Crystal record: MoRuCoAl (Pmmm)

MoRuCoAl was modelled from TaRuCoCu (Pmmm) by replacing Cu by Al, then replacing Ta by Mo.

We optimised the atoms and lattice with plane-wave PBEsol in VASP, keeping the symmetry. For comparison we relaxed it with the hybrid HSE06 (our DFT code).

Computing times, on virtual CPUs of a shared AMD EPYC server
Method | k-points | One run
PBEsol (VASP) | 11×8×8 | not given
r2SCAN (our DFT code) | 11×8×8 | 36 s on 1 CPU
HSE06 (our DFT code) | 9×7×7 | 45 s on 4 CPUs
HSEsol (our DFT code) | 9×7×7 | 38 s on 4 CPUs
PBEsol+DMFT (w2dynamics) | 16×12×12 | not given
One run is the wall time to compute the 4-atom cell from scratch, at fixed geometry with those k-points, plus any analysis of its bands, orbitals and charges, which differs between methods. DMFT's k-points and times are for primitive cells, which can have fewer atoms, and one run covers its bands and all the iterations of its loop.

The anisotropy is the energy with the spins across an axis, as a mean over such directions, less that with them along it. Here that axis is the orthorhombic axis of 4.23 Å. It is the spin-orbit part alone, with no dipolar or shape energy, for a perfectly ordered crystal at 0 K, from the magnetic force theorem on a finer k-mesh than the one listed (in the first method, 22×15×15). In tests on 17 metals, PBEsol gave the measured sign for 16, but came within a factor of two for only 10. HSE06 tends to make a metal's bands too wide and its moments too large, so a GGA is often nearer to measurement. Bulk MoRuCoAl was computed with parallel spins. At its relaxed geometry under PBEsol, the lower of two antiparallel starts ends about 15 meV per magnetic atom higher, and no other order was tried.

The crystal is orthorhombic (Pmmm). Its primitive cell in POSCAR format:
MoRuCoAl
1.0
2.9831 0 0
0 4.2265 0
0 0 4.205
Co Al Ru Mo
1 1 1 1
Direct
0.5 0 0.5
0 0.5 0.5
0.5 0.5 0
0 0 0

Property | PBEsol | HSE06
Formation energy (eV/atom) | −0.174 | −0.338
Spin moment per atom (μB) | 0.40 | 0.50
Volume per atom (Å³) | 13.25 | 13.55
Magnetocrystalline anisotropy (positive for an easy axis), in meV/atom | 0.078 | n/a

It has no band gap in PBEsol, and the states at the Fermi level are mainly Mo d, Co d and Ru d. It has none in HSE06 or HSEsol either. r2SCAN in our DFT code disagrees on the magnetocrystalline anisotropy (positive for an easy axis), giving 0.016 meV/atom. Dynamical mean-field theory (PBEsol+DMFT in w2dynamics; U = 7.3 eV and J = 0.88 eV on Co d; U = 3.2 eV and J = 0.53 eV on Mo d; U = 4.7 eV and J = 0.62 eV on Ru d) describes the paramagnet at 600 K. Such results depend on U and J. The paramagnet is a metal whose quasiparticles are damped, so its mass enhancement is rough. It has a mass enhancement of 2.0 and unscreened d moments of up to 0.8 μB.

At 0 K, PBEsol finds no imaginary vibration at the zone centre, though the machine-learned potential PET-OMat-S finds it unstable, with imaginary vibration in a supercell of 64 atoms (down to 47i cm⁻¹).